Relaxed structures: MgScGa

In MgScGa, every Mg atom was replaced by Al, Ca or Ag. Each began in the structure of MgScGa, and the atoms and the lattice relaxed within its symmetry.

MgScGa (P63/mmc), relaxed in N12 (VASP):
{"group": "P6_3/mmc", "cell": {"a": 4.713, "c": 5.805}, "sites": [["Ga", "2d", "1/3", "2/3", 0.75], ["Mg", "2a", 0, 0, 0], ["Sc", "2c", "1/3", "2/3", 0.25]]}

MgScGa (P63/mmc), relaxed in HSE06 (our DFT code):
{"group": "P6_3/mmc", "cell": {"a": 4.769, "c": 5.883}, "sites": [["Ga", "2d", "1/3", "2/3", 0.75], ["Mg", "2a", 0, 0, 0], ["Sc", "2c", "1/3", "2/3", 0.25]]}

AlScGa (P63/mmc), unstable to distortion according to a learned potential, relaxed in PBEsol (our DFT code):
{"group": "P6_3/mmc", "cell": {"a": 4.642, "c": 5.644}, "sites": [["Al", "2a", 0, 0, 0], ["Ga", "2d", "1/3", "2/3", 0.75], ["Sc", "2c", "1/3", "2/3", 0.25]]}

AlScGa (P63/mmc), unstable to distortion according to a learned potential, relaxed in N12 (VASP):
{"group": "P6_3/mmc", "cell": {"a": 4.669, "c": 5.619}, "sites": [["Al", "2a", 0, 0, 0], ["Ga", "2d", "1/3", "2/3", 0.75], ["Sc", "2c", "1/3", "2/3", 0.25]]}

AlScGa (P63/mmc), unstable to distortion according to a learned potential, relaxed in HSE06 (our DFT code):
{"group": "P6_3/mmc", "cell": {"a": 4.699, "c": 5.667}, "sites": [["Al", "2a", 0, 0, 0], ["Ga", "2d", "1/3", "2/3", 0.75], ["Sc", "2c", "1/3", "2/3", 0.25]]}

CaScGa (P63/mmc), unstable to distortion according to a learned potential, relaxed in PBEsol (our DFT code):
{"group": "P6_3/mmc", "cell": {"a": 4.91, "c": 6.559}, "sites": [["Ca", "2a", 0, 0, 0], ["Ga", "2d", "1/3", "2/3", 0.75], ["Sc", "2c", "1/3", "2/3", 0.25]]}

CaScGa (P63/mmc), unstable to distortion according to a learned potential, relaxed in N12 (VASP):
{"group": "P6_3/mmc", "cell": {"a": 4.928, "c": 6.464}, "sites": [["Ca", "2a", 0, 0, 0], ["Ga", "2d", "1/3", "2/3", 0.75], ["Sc", "2c", "1/3", "2/3", 0.25]]}

CaScGa (P63/mmc), unstable to distortion according to a learned potential, relaxed in HSE06 (our DFT code):
{"group": "P6_3/mmc", "cell": {"a": 4.96, "c": 6.744}, "sites": [["Ca", "2a", 0, 0, 0], ["Ga", "2d", "1/3", "2/3", 0.75], ["Sc", "2c", "1/3", "2/3", 0.25]]}

AgScGa (P63/mmc), unstable to distortion according to a learned potential, relaxed in PBEsol (our DFT code):
{"group": "P6_3/mmc", "cell": {"a": 4.691, "c": 5.601}, "sites": [["Ag", "2a", 0, 0, 0], ["Ga", "2d", "1/3", "2/3", 0.75], ["Sc", "2c", "1/3", "2/3", 0.25]]}

AgScGa (P63/mmc), unstable to distortion according to a learned potential, relaxed in N12 (VASP):
{"group": "P6_3/mmc", "cell": {"a": 4.707, "c": 5.606}, "sites": [["Ag", "2a", 0, 0, 0], ["Ga", "2d", "1/3", "2/3", 0.75], ["Sc", "2c", "1/3", "2/3", 0.25]]}

AgScGa (P63/mmc), unstable to distortion according to a learned potential, relaxed in r2SCAN+D3(BJ)-ATM (our DFT code):
{"group": "P6_3/mmc", "cell": {"a": 4.725, "c": 5.624}, "sites": [["Ag", "2a", 0, 0, 0], ["Ga", "2d", "1/3", "2/3", 0.75], ["Sc", "2c", "1/3", "2/3", 0.25]]}

AgScGa (P63/mmc), unstable to distortion according to a learned potential, relaxed in HSE06 (our DFT code):
{"group": "P6_3/mmc", "cell": {"a": 4.772, "c": 5.679}, "sites": [["Ag", "2a", 0, 0, 0], ["Ga", "2d", "1/3", "2/3", 0.75], ["Sc", "2c", "1/3", "2/3", 0.25]]}

AlScGa (P63/mmc), held on the lattice of MgScGa, relaxed in r2SCAN (our DFT code):
{"group": "P6_3/mmc", "cell": {"a": 4.755, "c": 5.878}, "sites": [["Al", "2a", 0, 0, 0], ["Ga", "2d", "1/3", "2/3", 0.75], ["Sc", "2c", "1/3", "2/3", 0.25]]}

AlScGa (P63/mmc), held on the lattice of MgScGa, relaxed in PBEsol (our DFT code):
{"group": "P6_3/mmc", "cell": {"a": 4.723, "c": 5.832}, "sites": [["Al", "2a", 0, 0, 0], ["Ga", "2d", "1/3", "2/3", 0.75], ["Sc", "2c", "1/3", "2/3", 0.25]]}

AlScGa (P63/mmc), held on the lattice of MgScGa, relaxed in N12 (VASP):
{"group": "P6_3/mmc", "cell": {"a": 4.713, "c": 5.805}, "sites": [["Al", "2a", 0, 0, 0], ["Ga", "2d", "1/3", "2/3", 0.75], ["Sc", "2c", "1/3", "2/3", 0.25]]}

AlScGa (P63/mmc), held on the lattice of MgScGa, relaxed in HSE06 (our DFT code):
{"group": "P6_3/mmc", "cell": {"a": 4.769, "c": 5.883}, "sites": [["Al", "2a", 0, 0, 0], ["Ga", "2d", "1/3", "2/3", 0.75], ["Sc", "2c", "1/3", "2/3", 0.25]]}
